Relaxed structures: MgRh5

Biaxial strain was applied to MgRh5 in the (0001) plane. Positive strain is tensile. The atoms and the rest of the lattice relaxed, so that the only stress is the imposed one.

MgRh5 (P-62m), relaxed in N12 (VASP):
{"group": "P-62m", "cell": {"a": 4.706, "c": 4.379}, "sites": [["Mg", "1a", 0, 0, 0], ["Rh", "2c", "1/3", "2/3", 0], ["Rh", "3g", 0, 0.3411, 0.5]]}

MgRh5 (P-62m), relaxed in HSE03 (our DFT code):
{"group": "P-62m", "cell": {"a": 4.699, "c": 4.364}, "sites": [["Mg", "1a", 0, 0, 0], ["Rh", "2c", "1/3", "2/3", 0], ["Rh", "3g", 0, 0.3425, 0.5]]}

MgRh5 (P-62m), -1% biaxial strain in the (0001) plane, relaxed in r2SCAN (our DFT code):
{"group": "P-62m", "cell": {"a": 4.67, "c": 4.413}, "sites": [["Mg", "1a", 0, 0, 0], ["Rh", "2c", "1/3", "2/3", 0], ["Rh", "3g", 0, 0.3415, 0.5]]}

MgRh5 (P-62m), -1% biaxial strain in the (0001) plane, relaxed in PBEsol (our DFT code):
{"group": "P-62m", "cell": {"a": 4.647, "c": 4.397}, "sites": [["Mg", "1a", 0, 0, 0], ["Rh", "2c", "1/3", "2/3", 0], ["Rh", "3g", 0, 0.3426, 0.5]]}

MgRh5 (P-62m), -1% biaxial strain in the (0001) plane, relaxed in N12 (VASP):
{"group": "P-62m", "cell": {"a": 4.658, "c": 4.411}, "sites": [["Mg", "1a", 0, 0, 0], ["Rh", "2c", "1/3", "2/3", 0], ["Rh", "3g", 0, 0.3404, 0.5]]}

MgRh5 (P-62m), -1% biaxial strain in the (0001) plane, relaxed in r2SCAN+D3(BJ) (our DFT code):
{"group": "P-62m", "cell": {"a": 4.646, "c": 4.392}, "sites": [["Mg", "1a", 0, 0, 0], ["Rh", "2c", "1/3", "2/3", 0], ["Rh", "3g", 0, 0.3401, 0.5]]}

MgRh5 (P-62m), -1% biaxial strain in the (0001) plane, relaxed in HSE03 (our DFT code):
{"group": "P-62m", "cell": {"a": 4.652, "c": 4.393}, "sites": [["Mg", "1a", 0, 0, 0], ["Rh", "2c", "1/3", "2/3", 0], ["Rh", "3g", 0, 0.3417, 0.5]]}

MgRh5 (P-62m), -1% biaxial strain in the (0001) plane, relaxed in HSE06 (our DFT code):
{"group": "P-62m", "cell": {"a": 4.647, "c": 4.385}, "sites": [["Mg", "1a", 0, 0, 0], ["Rh", "2c", "1/3", "2/3", 0], ["Rh", "3g", 0, 0.3398, 0.5]]}

MgRh5 (P-62m), +1% biaxial strain in the (0001) plane, relaxed in r2SCAN (our DFT code):
{"group": "P-62m", "cell": {"a": 4.765, "c": 4.35}, "sites": [["Mg", "1a", 0, 0, 0], ["Rh", "2c", "1/3", "2/3", 0], ["Rh", "3g", 0, 0.3436, 0.5]]}

MgRh5 (P-62m), +1% biaxial strain in the (0001) plane, relaxed in PBEsol (our DFT code):
{"group": "P-62m", "cell": {"a": 4.741, "c": 4.335}, "sites": [["Mg", "1a", 0, 0, 0], ["Rh", "2c", "1/3", "2/3", 0], ["Rh", "3g", 0, 0.3448, 0.5]]}

MgRh5 (P-62m), +1% biaxial strain in the (0001) plane, relaxed in N12 (VASP):
{"group": "P-62m", "cell": {"a": 4.753, "c": 4.348}, "sites": [["Mg", "1a", 0, 0, 0], ["Rh", "2c", "1/3", "2/3", 0], ["Rh", "3g", 0, 0.3423, 0.5]]}

MgRh5 (P-62m), +1% biaxial strain in the (0001) plane, relaxed in r2SCAN+D3(BJ) (our DFT code):
{"group": "P-62m", "cell": {"a": 4.74, "c": 4.33}, "sites": [["Mg", "1a", 0, 0, 0], ["Rh", "2c", "1/3", "2/3", 0], ["Rh", "3g", 0, 0.3418, 0.5]]}

MgRh5 (P-62m), +1% biaxial strain in the (0001) plane, relaxed in HSE03 (our DFT code):
{"group": "P-62m", "cell": {"a": 4.746, "c": 4.336}, "sites": [["Mg", "1a", 0, 0, 0], ["Rh", "2c", "1/3", "2/3", 0], ["Rh", "3g", 0, 0.3438, 0.5]]}

MgRh5 (P-62m), +1% biaxial strain in the (0001) plane, relaxed in HSE06 (our DFT code):
{"group": "P-62m", "cell": {"a": 4.741, "c": 4.329}, "sites": [["Mg", "1a", 0, 0, 0], ["Rh", "2c", "1/3", "2/3", 0], ["Rh", "3g", 0, 0.3424, 0.5]]}

MgRh5 (P-62m), +2% biaxial strain in the (0001) plane, relaxed in r2SCAN (our DFT code):
{"group": "P-62m", "cell": {"a": 4.812, "c": 4.321}, "sites": [["Mg", "1a", 0, 0, 0], ["Rh", "2c", "1/3", "2/3", 0], ["Rh", "3g", 0, 0.3452, 0.5]]}

MgRh5 (P-62m), +2% biaxial strain in the (0001) plane, relaxed in PBEsol (our DFT code):
{"group": "P-62m", "cell": {"a": 4.788, "c": 4.306}, "sites": [["Mg", "1a", 0, 0, 0], ["Rh", "2c", "1/3", "2/3", 0], ["Rh", "3g", 0, 0.3464, 0.5]]}

MgRh5 (P-62m), +2% biaxial strain in the (0001) plane, relaxed in LDA (VASP):
{"group": "P-62m", "cell": {"a": 4.753, "c": 4.272}, "sites": [["Mg", "1a", 0, 0, 0], ["Rh", "2c", "1/3", "2/3", 0], ["Rh", "3g", 0, 0.3449, 0.5]]}

MgRh5 (P-62m), +2% biaxial strain in the (0001) plane, relaxed in N12 (VASP):
{"group": "P-62m", "cell": {"a": 4.8, "c": 4.318}, "sites": [["Mg", "1a", 0, 0, 0], ["Rh", "2c", "1/3", "2/3", 0], ["Rh", "3g", 0, 0.3434, 0.5]]}

MgRh5 (P-62m), +2% biaxial strain in the (0001) plane, relaxed in r2SCAN+D3(BJ) (our DFT code):
{"group": "P-62m", "cell": {"a": 4.787, "c": 4.3}, "sites": [["Mg", "1a", 0, 0, 0], ["Rh", "2c", "1/3", "2/3", 0], ["Rh", "3g", 0, 0.3431, 0.5]]}

MgRh5 (P-62m), +2% biaxial strain in the (0001) plane, relaxed in HSE03 (our DFT code):
{"group": "P-62m", "cell": {"a": 4.793, "c": 4.31}, "sites": [["Mg", "1a", 0, 0, 0], ["Rh", "2c", "1/3", "2/3", 0], ["Rh", "3g", 0, 0.3453, 0.5]]}

MgRh5 (P-62m), +2% biaxial strain in the (0001) plane, relaxed in HSE06 (our DFT code):
{"group": "P-62m", "cell": {"a": 4.788, "c": 4.303}, "sites": [["Mg", "1a", 0, 0, 0], ["Rh", "2c", "1/3", "2/3", 0], ["Rh", "3g", 0, 0.3437, 0.5]]}

MgRh5 (P-62m), +2% biaxial strain in the (0001) plane, other dimensions held, relaxed in r2SCAN (our DFT code):
{"group": "P-62m", "cell": {"a": 4.812, "c": 4.381}, "sites": [["Mg", "1a", 0, 0, 0], ["Rh", "2c", "1/3", "2/3", 0], ["Rh", "3g", 0, 0.3481, 0.5]]}

MgRh5 (P-62m), +2% biaxial strain in the (0001) plane, other dimensions held, relaxed in PBEsol (our DFT code):
{"group": "P-62m", "cell": {"a": 4.788, "c": 4.365}, "sites": [["Mg", "1a", 0, 0, 0], ["Rh", "2c", "1/3", "2/3", 0], ["Rh", "3g", 0, 0.3492, 0.5]]}

MgRh5 (P-62m), +2% biaxial strain in the (0001) plane, other dimensions held, relaxed in N12 (VASP):
{"group": "P-62m", "cell": {"a": 4.8, "c": 4.379}, "sites": [["Mg", "1a", 0, 0, 0], ["Rh", "2c", "1/3", "2/3", 0], ["Rh", "3g", 0, 0.3458, 0.5]]}

MgRh5 (P-62m), +2% biaxial strain in the (0001) plane, other dimensions held, relaxed in r2SCAN+D3(BJ) (our DFT code):
{"group": "P-62m", "cell": {"a": 4.787, "c": 4.36}, "sites": [["Mg", "1a", 0, 0, 0], ["Rh", "2c", "1/3", "2/3", 0], ["Rh", "3g", 0, 0.3453, 0.5]]}

MgRh5 (P-62m), +2% biaxial strain in the (0001) plane, other dimensions held, relaxed in HSE03 (our DFT code):
{"group": "P-62m", "cell": {"a": 4.793, "c": 4.364}, "sites": [["Mg", "1a", 0, 0, 0], ["Rh", "2c", "1/3", "2/3", 0], ["Rh", "3g", 0, 0.3487, 0.5]]}

MgRh5 (P-62m), +2% biaxial strain in the (0001) plane, other dimensions held, relaxed in HSE06 (our DFT code):
{"group": "P-62m", "cell": {"a": 4.788, "c": 4.357}, "sites": [["Mg", "1a", 0, 0, 0], ["Rh", "2c", "1/3", "2/3", 0], ["Rh", "3g", 0, 0.3467, 0.5]]}
